Relaxed structures: TaNbV2O10

In TaNbV2O10, every V atom was replaced by P, As or Sb. Each began in the structure of TaNbV2O10, and the atoms and the lattice relaxed within its symmetry.

TaNbV2O10 (Pm), unstable to distortion according to a learned potential, relaxed in r2SCAN (VASP) (doubtful: the result may have an error that comes from the set-up or the analysis):
{"group": "Pm", "cell": {"a": 3.781, "b": 3.631, "c": 12.683, "beta": 96.75}, "sites": [["Nb", "1a", 0.7984, 0, 0.0947], ["O", "1a", 0.1426, 0, 0.7525], ["O", "1a", 0.2054, 0, 0.4313], ["O", "1a", 0.3042, 0, 0.0568], ["O", "1a", 0.6824, 0, 0.2532], ["O", "1a", 0.7507, 0, 0.9303], ["O", "1a", 0.7621, 0, 0.5566], ["O", "1b", 0.2439, 0.5, 0.8993], ["O", "1b", 0.3573, 0.5, 0.6315], ["O", "1b", 0.6835, 0.5, 0.3989], ["O", "1b", 0.897, 0.5, 0.1302], ["Ta", "1a", 0.2634, 0, 0.5945], ["V", "1a", 0.2, 0, 0.8848], ["V", "1a", 0.7092, 0, 0.3853]]}

TaNbV2O10 (Pm), unstable to distortion according to a learned potential, relaxed in PBEsol (VASP) (doubtful: the result may have an error that comes from the set-up or the analysis):
{"group": "Pm", "cell": {"a": 3.779, "b": 3.626, "c": 12.646, "beta": 96.55}, "sites": [["Nb", "1a", 0.7968, 0, 0.0941], ["O", "1a", 0.1468, 0, 0.7526], ["O", "1a", 0.2059, 0, 0.4311], ["O", "1a", 0.3009, 0, 0.0573], ["O", "1a", 0.6888, 0, 0.253], ["O", "1a", 0.7486, 0, 0.9301], ["O", "1a", 0.7614, 0, 0.5567], ["O", "1b", 0.2422, 0.5, 0.8996], ["O", "1b", 0.3576, 0.5, 0.632], ["O", "1b", 0.6828, 0.5, 0.3987], ["O", "1b", 0.8933, 0.5, 0.1299], ["Ta", "1a", 0.2632, 0, 0.5943], ["V", "1a", 0.2001, 0, 0.8852], ["V", "1a", 0.7117, 0, 0.3854]]}

TaNbP2O10 (Pm), unstable to distortion according to a learned potential, relaxed in r2SCAN (VASP) (doubtful: the result may have an error that comes from the set-up or the analysis):
{"group": "Pm", "cell": {"a": 4.937, "b": 3.269, "c": 11.252, "beta": 97.94}, "sites": [["Nb", "1a", 0.6733, 0, 0.9017], ["O", "1a", 0.2509, 0, 0.4601], ["O", "1a", 0.3461, 0, 0.2384], ["O", "1a", 0.3696, 0, 0.9827], ["O", "1a", 0.4504, 0, 0.7493], ["O", "1a", 0.6897, 0, 0.5663], ["O", "1a", 0.8934, 0, 0.0655], ["O", "1b", 0.2381, 0.5, 0.1025], ["O", "1b", 0.2974, 0.5, 0.6113], ["O", "1b", 0.7595, 0.5, 0.3614], ["O", "1b", 0.8433, 0.5, 0.8692], ["P", "1a", 0.2106, 0, 0.1006], ["P", "1a", 0.3948, 0, 0.605], ["Ta", "1a", 0.5829, 0, 0.3861]]}

TaNbP2O10 (Pm), unstable to distortion according to a learned potential, relaxed in PBEsol (VASP) (doubtful: the result may have an error that comes from the set-up or the analysis):
{"group": "Pm", "cell": {"a": 5.138, "b": 3.267, "c": 11.282, "beta": 98.98}, "sites": [["Nb", "1a", 0.675, 0, 0.9016], ["O", "1a", 0.2503, 0, 0.4591], ["O", "1a", 0.35, 0, 0.2373], ["O", "1a", 0.394, 0, 0.9876], ["O", "1a", 0.4477, 0, 0.7509], ["O", "1a", 0.677, 0, 0.5689], ["O", "1a", 0.9126, 0, 0.0583], ["O", "1b", 0.2414, 0.5, 0.0993], ["O", "1b", 0.2947, 0.5, 0.6116], ["O", "1b", 0.744, 0.5, 0.3681], ["O", "1b", 0.8318, 0.5, 0.8652], ["P", "1a", 0.2205, 0, 0.0975], ["P", "1a", 0.3913, 0, 0.6057], ["Ta", "1a", 0.5697, 0, 0.3888]]}

TaNbAs2O10 (Pm), unstable to distortion according to a learned potential, relaxed in r2SCAN (VASP) (doubtful: the result may have an error that comes from the set-up or the analysis):
{"group": "Pm", "cell": {"a": 3.72, "b": 3.569, "c": 12.087, "beta": 97.76}, "sites": [["As", "1a", 0.2969, 0, 0.6117], ["As", "1a", 0.2975, 0, 0.1118], ["Nb", "1a", 0.6961, 0, 0.8914], ["O", "1a", 0.2461, 0, 0.4558], ["O", "1a", 0.2469, 0, 0.9559], ["O", "1a", 0.3369, 0, 0.2569], ["O", "1a", 0.3374, 0, 0.7569], ["O", "1a", 0.7923, 0, 0.5698], ["O", "1a", 0.7929, 0, 0.0703], ["O", "1b", 0.3214, 0.5, 0.1063], ["O", "1b", 0.3218, 0.5, 0.6067], ["O", "1b", 0.8079, 0.5, 0.8577], ["O", "1b", 0.8089, 0.5, 0.3573], ["Ta", "1a", 0.6968, 0, 0.3916]]}

TaNbAs2O10 (Pm), unstable to distortion according to a learned potential, relaxed in PBEsol (VASP) (doubtful: the result may have an error that comes from the set-up or the analysis):
{"group": "Pm", "cell": {"a": 3.727, "b": 3.58, "c": 12.147, "beta": 98.14}, "sites": [["As", "1a", 0.2973, 0, 0.1119], ["As", "1a", 0.2987, 0, 0.6117], ["Nb", "1a", 0.6923, 0, 0.8918], ["O", "1a", 0.2433, 0, 0.955], ["O", "1a", 0.2441, 0, 0.4548], ["O", "1a", 0.3326, 0, 0.2577], ["O", "1a", 0.3354, 0, 0.7576], ["O", "1a", 0.7914, 0, 0.0687], ["O", "1a", 0.7925, 0, 0.5682], ["O", "1b", 0.3339, 0.5, 0.1068], ["O", "1b", 0.3358, 0.5, 0.6071], ["O", "1b", 0.8027, 0.5, 0.8591], ["O", "1b", 0.8053, 0.5, 0.3578], ["Ta", "1a", 0.6946, 0, 0.3917]]}

TaNbAs2O10 (Pm), held on the lattice of TaNbV2O10, relaxed in r2SCAN (VASP) (doubtful: the result may have an error that comes from the set-up or the analysis):
{"group": "Pm", "cell": {"a": 3.781, "b": 3.631, "c": 12.683, "beta": 96.76}, "sites": [["As", "1a", 0.191, 0, 0.8907], ["As", "1a", 0.6949, 0, 0.3919], ["Nb", "1a", 0.7699, 0, 0.1068], ["O", "1a", 0.1308, 0, 0.7499], ["O", "1a", 0.2322, 0, 0.4329], ["O", "1a", 0.2798, 0, 0.0457], ["O", "1a", 0.6378, 0, 0.2509], ["O", "1a", 0.7309, 0, 0.9315], ["O", "1a", 0.7803, 0, 0.5464], ["O", "1b", 0.2319, 0.5, 0.8957], ["O", "1b", 0.4098, 0.5, 0.628], ["O", "1b", 0.731, 0.5, 0.3963], ["O", "1b", 0.9053, 0.5, 0.1264], ["Ta", "1a", 0.2745, 0, 0.6069]]}

TaNbAs2O10 (Pm), held on the lattice of TaNbV2O10, relaxed in PBEsol (VASP) (doubtful: the result may have an error that comes from the set-up or the analysis):
{"group": "Pm", "cell": {"a": 3.78, "b": 3.626, "c": 12.646, "beta": 96.54}, "sites": [["As", "1a", 0.1903, 0, 0.8908], ["As", "1a", 0.696, 0, 0.3919], ["Nb", "1a", 0.7665, 0, 0.1064], ["O", "1a", 0.1223, 0, 0.7486], ["O", "1a", 0.231, 0, 0.4338], ["O", "1a", 0.2749, 0, 0.0465], ["O", "1a", 0.6323, 0, 0.2496], ["O", "1a", 0.7274, 0, 0.9325], ["O", "1a", 0.7777, 0, 0.5471], ["O", "1b", 0.2476, 0.5, 0.8952], ["O", "1b", 0.4105, 0.5, 0.6289], ["O", "1b", 0.7479, 0.5, 0.3954], ["O", "1b", 0.9023, 0.5, 0.1264], ["Ta", "1a", 0.2732, 0, 0.6068]]}
